Crystal record: V2AlZn5 (C222)

This crystal was derived from VAl3 (I4/mmm) by replacing 83.3% of the Al by Zn in an ordered pattern.

Method
We optimised the atoms and lattice with plane-wave PBEsol, keeping the symmetry. For comparison we relaxed it with the machine-learned potential MACE-MPA-0 and r2SCAN.

Computing times, on virtual CPUs of a shared AMD EPYC server
Method | k-points | One run
PBEsol | 8×8×7 | 1.9 min on 1 CPU
r2SCAN | 8×8×7 | 2 min on 1 CPU
MACE-MPA-0 | n/a | under 1 s on 1 CPU
PBEsol+DMFT (w2dynamics) | 8×8×6 | not given
One run is the wall time to compute the 8-atom cell from scratch, at fixed geometry with those k-points, plus any analysis of its bands, orbitals and charges, which differs between methods. DMFT's k-points and times are for primitive cells, which can have fewer atoms, and one run covers its bands and all the iterations of its loop.

The density of states is a broadened average over interpolated bands, and can be 20% or more from the value at the Fermi level itself. Bulk V2AlZn5 was computed with parallel spins. At its relaxed geometry under PBEsol, the lower of two antiparallel starts ends about 35 meV per magnetic atom higher, and no other order was tried.

Structure
The crystal is orthorhombic (C222). Its primitive cell in fractional coordinates:
a, b, c = 4.819, 4.819, 5.307 Å; α, β, γ = 90°, 90°, 66.82°
Zn 0 0 0.5052
Zn 0.5 0.5 0.9948
Zn 0.5 0 0.75
Zn 0 0.5 0.25
Zn 0 0.5 0.75
Al 0.5 0 0.25
V 0 0 0.0045
V 0.5 0.5 0.4955

Properties
Property | PBEsol | MACE-MPA-0 | r2SCAN
Formation energy (eV/atom) | 0.083 | 0.037 | −0.019
Spin moment per atom (μB) | 0.56 | n/a | 0.63
Volume per atom (Å³) | 14.16 | 14.50 | 14.59
Bulk modulus (GPa) | n/a | 105 | n/a
Density of states within 0.4 eV of E_F (states/eV per atom) | 0.74 | n/a | 0.37

It has no band gap in PBEsol, and the states at the Fermi level are mainly V d. Dynamical mean-field theory (PBEsol+DMFT in w2dynamics; U = 4.9 eV and J = 0.64 eV on V d) describes the paramagnet at 600 K. Such results depend on U and J. The paramagnet is a bad metal, in which d electrons of V scatter too strongly to form quasiparticles, so it has no mass enhancement. It has unscreened d moments of up to 2.5 μB.

Stability
At 0 K, PBEsol finds almost no stiffness against one strain. In PBEsol it is unstable against its elements.